Relaxed structures: GaAlO3

Biaxial strain was applied to GaAlO3 in the (001) plane. Positive strain is tensile. Indices refer to the conventional cell of the ordered crystal (Cm). The atoms and the rest of the lattice relaxed, so that the only stress is the imposed one.

GaAlO3 (Cm), -1.6% biaxial strain in the (001) plane, relaxed in PBE (VASP):
{"group": "Cm", "cell": {"a": 11.992, "b": 2.963, "c": 5.844, "beta": 103.77}, "sites": [["Al", "2a", 0.0906, 0, 0.796], ["Al", "2a", 0.3427, 0, 0.6831], ["Ga", "2a", 0.1581, 0.5, 0.3173], ["Ga", "2a", 0.4022, 0.5, 0.196], ["O", "2a", 0.0061, 0.5, 0.7483], ["O", "2a", 0.1661, 0, 0.1002], ["O", "2a", 0.1744, 0, 0.5751], ["O", "2a", 0.3292, 0.5, 0.4478], ["O", "2a", 0.3362, 0.5, 0.8787], ["O", "2a", 0.4943, 0, 0.2575]]}

GaAlO3 (Cm), -0.8% biaxial strain in the (001) plane, relaxed in PBE (VASP):
{"group": "Cm", "cell": {"a": 12.089, "b": 2.987, "c": 5.817, "beta": 103.81}, "sites": [["Al", "2a", 0.1575, 0.5, 0.3161], ["Al", "2a", 0.411, 0.5, 0.2062], ["Ga", "2a", 0.0955, 0, 0.8016], ["Ga", "2a", 0.3417, 0, 0.6836], ["O", "2a", 0.0049, 0.5, 0.7409], ["O", "2a", 0.1622, 0, 0.1202], ["O", "2a", 0.1714, 0, 0.5537], ["O", "2a", 0.3251, 0.5, 0.4236], ["O", "2a", 0.336, 0.5, 0.9007], ["O", "2a", 0.4945, 0, 0.2535]]}

GaAlO3 (Cm), +0.8% biaxial strain in the (001) plane, relaxed in PBE (VASP):
{"group": "Cm", "cell": {"a": 12.284, "b": 3.035, "c": 5.771, "beta": 103.99}, "sites": [["Al", "2a", 0.0864, 0, 0.7903], ["Al", "2a", 0.3424, 0, 0.6851], ["Ga", "2a", 0.1583, 0.5, 0.3151], ["Ga", "2a", 0.4079, 0.5, 0.2027], ["O", "2a", 0.0048, 0.5, 0.7436], ["O", "2a", 0.1603, 0, 0.0985], ["O", "2a", 0.1758, 0, 0.5788], ["O", "2a", 0.3274, 0.5, 0.4437], ["O", "2a", 0.3407, 0.5, 0.8812], ["O", "2a", 0.4959, 0, 0.2612]]}

GaAlO3 (Cm), +1.6% biaxial strain in the (001) plane, relaxed in PBE (VASP):
{"group": "Cm", "cell": {"a": 12.381, "b": 3.059, "c": 5.751, "beta": 104.12}, "sites": [["Al", "2a", 0.1575, 0.5, 0.3144], ["Al", "2a", 0.4147, 0.5, 0.2112], ["Ga", "2a", 0.0906, 0, 0.7954], ["Ga", "2a", 0.3418, 0, 0.6853], ["O", "2a", 0.0038, 0.5, 0.7382], ["O", "2a", 0.158, 0, 0.1184], ["O", "2a", 0.1731, 0, 0.5576], ["O", "2a", 0.3239, 0.5, 0.4202], ["O", "2a", 0.3413, 0.5, 0.9016], ["O", "2a", 0.4953, 0, 0.2576]]}

GaAlO3 (Cm), +1.6% biaxial strain in the (001) plane, other dimensions held, relaxed in PBE (VASP):
{"group": "Cm", "cell": {"a": 12.381, "b": 3.059, "c": 5.799, "beta": 104.11}, "sites": [["Al", "2a", 0.1572, 0.5, 0.3148], ["Al", "2a", 0.414, 0.5, 0.2102], ["Ga", "2a", 0.0914, 0, 0.7967], ["Ga", "2a", 0.342, 0, 0.6849], ["O", "2a", 0.0044, 0.5, 0.7384], ["O", "2a", 0.1576, 0, 0.119], ["O", "2a", 0.1731, 0, 0.5578], ["O", "2a", 0.3239, 0.5, 0.4199], ["O", "2a", 0.3416, 0.5, 0.9011], ["O", "2a", 0.4948, 0, 0.2574]]}
